Relaxed structures: CdSnO3

In CdSnO3, one Cd atom in 8 was replaced by Ru or Ta. All runs used one cell of 40 atoms, in which the atoms and the lattice relaxed.

CdSnO3 (R-3), relaxed in r2SCAN-L (VASP):
{"group": "R-3", "cell": {"a": 5.511, "c": 15.086}, "sites": [["Cd", "6c", 0, 0, 0.1337], ["O", "18f", 0.0207, 0.6348, 0.9233], ["Sn", "6c", 0, 0, 0.346]]}

Ru substituting for Cd in CdSnO3 (R-3), 1 in 8, spin-polarized, relaxed in r2SCAN (VASP):
{"group": "R3", "cell": {"a": 10.955, "c": 14.926}, "sites": [["Cd", "3a", 0, 0, 0.8691], ["Cd", "9b", 0.001, 0.5014, 0.8646], ["Cd", "9b", 0.1659, 0.334, 0.4684], ["O", "9b", 0.0106, 0.6532, 0.7414], ["O", "9b", 0.0108, 0.1793, 0.0756], ["O", "9b", 0.0188, 0.1589, 0.7455], ["O", "9b", 0.0251, 0.3473, 0.5916], ["O", "9b", 0.0253, 0.8484, 0.5911], ["O", "9b", 0.1485, 0.6773, 0.5874], ["O", "9b", 0.153, 0.1356, 0.2519], ["O", "9b", 0.1785, 0.0265, 0.4087], ["Ru", "3a", 0, 0, 0.1494], ["Sn", "3a", 0, 0, 0.347], ["Sn", "3a", 0, 0, 0.6554], ["Sn", "9b", 0.0015, 0.5006, 0.6526], ["Sn", "9b", 0.167, 0.8308, 0.6811]]}

Ru substituting for Cd in CdSnO3 (R-3), 1 in 8, spin-polarized, relaxed in PBEsol (VASP):
{"group": "R3", "cell": {"a": 10.988, "c": 14.776}, "sites": [["Cd", "3a", 0, 0, 0.871], ["Cd", "9b", 0.1654, 0.3342, 0.4674], ["Cd", "9b", 0.1667, 0.8311, 0.1996], ["O", "9b", 0.0086, 0.6515, 0.7418], ["O", "9b", 0.0114, 0.173, 0.0773], ["O", "9b", 0.0191, 0.1591, 0.7473], ["O", "9b", 0.0251, 0.347, 0.5921], ["O", "9b", 0.0269, 0.8493, 0.5905], ["O", "9b", 0.1489, 0.6783, 0.5862], ["O", "9b", 0.1492, 0.1341, 0.2478], ["O", "9b", 0.1798, 0.0273, 0.4088], ["Ru", "3a", 0, 0, 0.1481], ["Sn", "3a", 0, 0, 0.348], ["Sn", "3a", 0, 0, 0.6558], ["Sn", "9b", 0.0012, 0.5013, 0.651], ["Sn", "9b", 0.1671, 0.8302, 0.6826]]}

Ru substituting for Cd in CdSnO3 (R-3), 1 in 8, spin-polarized, relaxed in r2SCAN-L (VASP):
{"group": "R3", "cell": {"a": 11.002, "c": 14.937}, "sites": [["Cd", "3a", 0, 0, 0.8701], ["Cd", "9b", 0.0005, 0.5014, 0.8655], ["Cd", "9b", 0.1659, 0.3342, 0.4675], ["O", "9b", 0.0105, 0.6528, 0.7416], ["O", "9b", 0.0111, 0.1788, 0.0758], ["O", "9b", 0.0192, 0.1587, 0.7459], ["O", "9b", 0.0253, 0.3474, 0.5914], ["O", "9b", 0.026, 0.8488, 0.5908], ["O", "9b", 0.1483, 0.6776, 0.587], ["O", "9b", 0.1522, 0.1351, 0.2514], ["O", "9b", 0.179, 0.027, 0.4089], ["Ru", "3a", 0, 0, 0.1489], ["Sn", "3a", 0, 0, 0.3476], ["Sn", "3a", 0, 0, 0.6552], ["Sn", "9b", 0.0016, 0.5007, 0.6522], ["Sn", "9b", 0.1669, 0.8306, 0.6814]]}

Ta substituting for Cd in CdSnO3 (R-3), 1 in 8, relaxed in r2SCAN (VASP):
{"group": "R3", "cell": {"a": 11.123, "c": 14.85}, "sites": [["Cd", "3a", 0, 0, 0.8708], ["Cd", "9b", 0.1675, 0.3398, 0.2027], ["Cd", "9b", 0.172, 0.8276, 0.4649], ["O", "9b", 0.0071, 0.6509, 0.7368], ["O", "9b", 0.0261, 0.1607, 0.7447], ["O", "9b", 0.0287, 0.8525, 0.5875], ["O", "9b", 0.0341, 0.3565, 0.5927], ["O", "9b", 0.1474, 0.6749, 0.5861], ["O", "9b", 0.1478, 0.4483, 0.0793], ["O", "9b", 0.1502, 0.1347, 0.2431], ["O", "9b", 0.1536, 0.0078, 0.0816], ["Sn", "3a", 0, 0, 0.3901], ["Sn", "3a", 0, 0, 0.6548], ["Sn", "9b", 0.1647, 0.828, 0.6793], ["Sn", "9b", 0.1661, 0.8256, 0.9791], ["Ta", "3a", 0, 0, 0.1504]]}

Ta substituting for Cd in CdSnO3 (R-3), 1 in 8, relaxed in PBEsol (VASP):
{"group": "R3", "cell": {"a": 11.115, "c": 14.793}, "sites": [["Cd", "3a", 0, 0, 0.871], ["Cd", "9b", 0.1685, 0.339, 0.2037], ["Cd", "9b", 0.1714, 0.3433, 0.4644], ["O", "9b", 0.0074, 0.6514, 0.7379], ["O", "9b", 0.0247, 0.1599, 0.7453], ["O", "9b", 0.0291, 0.8523, 0.5867], ["O", "9b", 0.0321, 0.3547, 0.5922], ["O", "9b", 0.1481, 0.6757, 0.5854], ["O", "9b", 0.1499, 0.1339, 0.2428], ["O", "9b", 0.1503, 0.4497, 0.0811], ["O", "9b", 0.1526, 0.0058, 0.0805], ["Sn", "3a", 0, 0, 0.3867], ["Sn", "3a", 0, 0, 0.6543], ["Sn", "9b", 0.1649, 0.8287, 0.6794], ["Sn", "9b", 0.1657, 0.8266, 0.9798], ["Ta", "3a", 0, 0, 0.1502]]}

Ta substituting for Cd in CdSnO3 (R-3), 1 in 8, relaxed in r2SCAN-L (VASP):
{"group": "R3", "cell": {"a": 11.162, "c": 14.862}, "sites": [["Cd", "3a", 0, 0, 0.872], ["Cd", "9b", 0.168, 0.3397, 0.2032], ["Cd", "9b", 0.1721, 0.3445, 0.4641], ["O", "9b", 0.007, 0.6508, 0.7369], ["O", "9b", 0.0263, 0.1605, 0.7452], ["O", "9b", 0.0293, 0.8528, 0.5872], ["O", "9b", 0.0338, 0.3562, 0.5924], ["O", "9b", 0.1473, 0.6753, 0.5857], ["O", "9b", 0.1486, 0.4485, 0.0796], ["O", "9b", 0.1499, 0.1345, 0.2429], ["O", "9b", 0.1532, 0.0074, 0.0814], ["Sn", "3a", 0, 0, 0.3913], ["Sn", "3a", 0, 0, 0.6547], ["Sn", "9b", 0.1649, 0.8282, 0.6795], ["Sn", "9b", 0.166, 0.8256, 0.9788], ["Ta", "3a", 0, 0, 0.1507]]}
